Relaxed structures: Hf6CN5

Films of Hf6CN5 with (100) faces were cut to different thicknesses. Each has the bulk's composition, and bare surfaces. The in-plane lattice was held at the bulk's, and all atoms relaxed.

Hf6CN5 (C2/m), relaxed in r2SCAN (VASP):
{"group": "C2/m", "cell": {"a": 13.975, "b": 3.209, "c": 6.404, "beta": 103.27}, "sites": [["C", "2b", 0, 0.5, 0], ["Hf", "4i", 0.0005, 0, 0.2457], ["Hf", "4i", 0.1636, 0.5, 0.0813], ["Hf", "4i", 0.1644, 0.5, 0.5824], ["N", "2d", 0, 0.5, 0.5], ["N", "4i", 0.1682, 0, 0.8318], ["N", "4i", 0.1699, 0, 0.3368]]}

The (100) surface of Hf6CN5 (C2/m), 6.8 Å film, relaxed in r2SCAN (VASP):
12
Lattice="3.2088 0 0 0 6.4043 0 0 0 17.5702" pbc="T T F"
N 1.604 3.22 6.442
N 1.604 6.39 6.442
Hf 0 1.603 6.63
Hf 0 4.805 6.663
Hf 1.604 0.031 8.785
C 0 1.603 8.785
Hf 1.604 3.175 8.785
N 0 4.805 8.785
Hf 0 1.603 10.94
Hf 0 4.805 10.907
N 1.604 3.22 11.128
N 1.604 6.39 11.128

The (100) surface of Hf6CN5 (C2/m), 13.5 Å film, relaxed in r2SCAN (VASP):
24
Lattice="3.2088 0 0 0 6.4043 0 0 0 24.3351" pbc="T T F"
N 1.604 3.22 6.445
N 1.604 6.389 6.45
Hf 0 1.603 6.595
Hf 0 4.804 6.627
C 0 1.603 8.732
N 0 4.804 8.725
Hf 1.604 0.028 8.799
Hf 1.604 3.177 8.794
Hf 0 1.606 10.981
Hf 0 4.805 10.986
N 1.604 3.216 11.079
N 1.604 6.398 11.1
N 0 4.815 13.235
Hf 1.604 0.004 13.349
N 0 1.593 13.256
Hf 1.604 3.203 13.355
Hf 0 1.631 15.542
Hf 0 4.78 15.536
N 1.604 0.004 15.61
C 1.604 3.206 15.603
Hf 1.604 0.005 17.709
Hf 1.604 3.206 17.74
N 0 1.589 17.891
N 0 4.824 17.885

The (100) surface of Hf6CN5 (C2/m), 20.3 Å film, relaxed in r2SCAN (VASP):
36
Lattice="3.2088 0 0 0 6.4043 0 0 0 31.1" pbc="T T F"
N 1.604 3.221 6.427
N 1.604 6.388 6.431
Hf 0 1.603 6.582
Hf 0 4.804 6.617
C 0 1.603 8.723
N 0 4.805 8.721
Hf 1.604 0.03 8.778
Hf 1.604 3.176 8.773
Hf 0 1.606 10.963
Hf 0 4.804 10.97
N 1.604 3.216 11.057
N 1.604 6.397 11.076
N 0 4.817 13.231
Hf 1.604 0.004 13.323
N 0 1.59 13.254
Hf 1.604 3.202 13.328
Hf 0 4.78 15.545
N 1.604 0.004 15.55
Hf 0 1.632 15.555
C 1.604 3.206 15.55
Hf 1.604 0.003 17.777
Hf 1.604 3.209 17.773
N 0 4.821 17.846
N 0 1.594 17.869
N 1.604 0.015 20.024
N 1.604 3.195 20.044
Hf 0 1.608 20.13
Hf 0 4.806 20.137
Hf 1.604 3.235 22.327
Hf 1.604 6.382 22.322
N 0 1.607 22.379
C 0 4.809 22.378
Hf 0 1.607 24.484
Hf 0 4.809 24.518
N 1.604 0.023 24.669
N 1.604 3.191 24.673
